Relaxed structures: In2GaAl3P6

One point defect at a time was put into In2GaAl3P6: Al vacancy (site 1 of 2); Al vacancy (site 2 of 2); P vacancy (site 4 of 4). The perfect cell has 36 atoms. Its lattice was held, and the atoms relaxed.

A neutral Al vacancy (site 1 of 2) in In2GaAl3P6 (Cm), 36-atom cell, spin-polarized, relaxed in PBE:
35
Lattice="4.0003 4.6174 6.5241 1.9986 5.7731 -6.5241 -7.9935 4.615 6.5214" pbc="T T T"
In 0.013 4.693 -3.231
In -1.891 8.009 -3.17
Ga 1.965 8.044 -3.219
P 0.186 6.957 -2.079
Al -0.001 0.036 0.003
Al 1.971 3.434 -0.014
Al 3.991 6.927 -0.02
Al 1.998 10.367 -0.011
P 2.003 5.752 0.561
P -2.051 5.742 0.669
P -4.016 9.216 0.687
P 4.009 9.243 0.704
P -0.025 2.309 0.846
P -0.017 9.403 0.859
In 1.953 5.789 3.118
In -1.995 5.77 3.197
In -3.996 9.218 3.259
Ga 0.008 9.242 3.252
P -0.002 4.497 4.13
P -4.099 4.65 4.14
P -6.01 7.933 4.134
P 1.912 8.126 4.123
P -4.058 11.607 4.123
P -1.88 8.132 4.152
P 0.005 11.438 4.163
Al -4.022 4.624 6.521
Al -1.958 8.091 6.533
Al 1.983 8.082 6.52
Al -0.019 11.496 6.54
P -3.981 6.947 7.202
P 0.015 6.894 7.276
P -2.023 10.374 7.352
In -3.966 6.952 9.753
Ga -2.005 10.369 9.764
P -3.928 9.323 10.652

A neutral Al vacancy (site 2 of 2) in In2GaAl3P6 (Cm), 36-atom cell, spin-polarized, relaxed in PBE:
35
Lattice="4.0003 4.6174 6.5241 1.9986 5.7731 -6.5241 -7.9935 4.615 6.5214" pbc="T T T"
Al 2.01 5.784 -6.496
Ga 2.044 8.056 -3.272
P 0.113 7.013 -2.391
Al 1.996 3.448 0.028
Al 4.008 6.922 0.049
Al 0.029 6.967 -0.018
Al 1.98 10.346 -0.017
P -1.962 5.812 0.589
P 2 5.783 0.74
P -3.985 9.21 0.678
P 3.99 9.231 0.74
P -0.011 9.242 0.842
P 0.143 2.227 0.893
In -1.988 5.749 3.143
In -4.03 9.224 3.235
Ga -5.998 5.772 3.274
In 1.961 5.872 3.342
Ga 0.016 9.227 3.278
In 3.893 9.22 3.342
P -0.017 4.477 4.133
P -4.077 4.663 4.115
P -1.918 8.139 4.108
P -0.009 11.445 4.108
P -6.039 7.972 4.165
P -4.057 11.578 4.183
P 1.808 8.192 4.426
Al -3.993 4.614 6.505
Al -1.959 8.092 6.492
Al 0.011 11.505 6.492
P -0.014 6.874 7.113
P -3.968 6.928 7.202
P -1.984 10.381 7.358
In 0.028 6.928 9.667
In -4.003 6.959 9.759
P -3.923 9.325 10.689

A neutral P vacancy (site 4 of 4) in In2GaAl3P6 (Cm), 36-atom cell, spin-polarized, relaxed in PBE:
35
Lattice="4.0003 4.6174 6.5241 1.9986 5.7731 -6.5241 -7.9935 4.615 6.5214" pbc="T T T"
In 0.002 4.668 -3.283
Ga 1.961 8.104 -3.221
P 0.018 7.055 -2.362
Al -2.009 3.469 0.008
Al 0.002 6.905 0.018
Al 3.994 6.93 -0.023
Al 2.02 10.4 0.018
Al -1.919 10.344 0.191
P -3.965 9.211 0.632
P 2.01 5.727 0.67
P 4.044 9.25 0.67
P -0.009 2.314 0.84
P -2.011 5.752 0.772
P 0.064 9.199 0.857
Ga -5.893 5.711 3.177
In 1.959 5.745 3.241
In -3.975 9.227 3.247
In -1.98 12.683 3.247
Ga 0.025 9.221 3.296
In -4.018 2.737 3.394
In -2.38 5.575 3.394
P -5.982 7.913 4.101
P -1.903 8.061 4.111
P 1.938 8.117 4.147
P 0.066 11.472 4.111
P -4.103 11.605 4.117
P -0.101 4.538 4.162
Al -7.951 4.663 6.486
Al -6.014 8.018 6.486
Al -1.934 8.095 6.478
Al 0.021 11.482 6.478
P -3.959 6.909 7.157
P 0.013 6.946 7.296
P -1.993 10.387 7.282
P -3.844 9.305 10.625
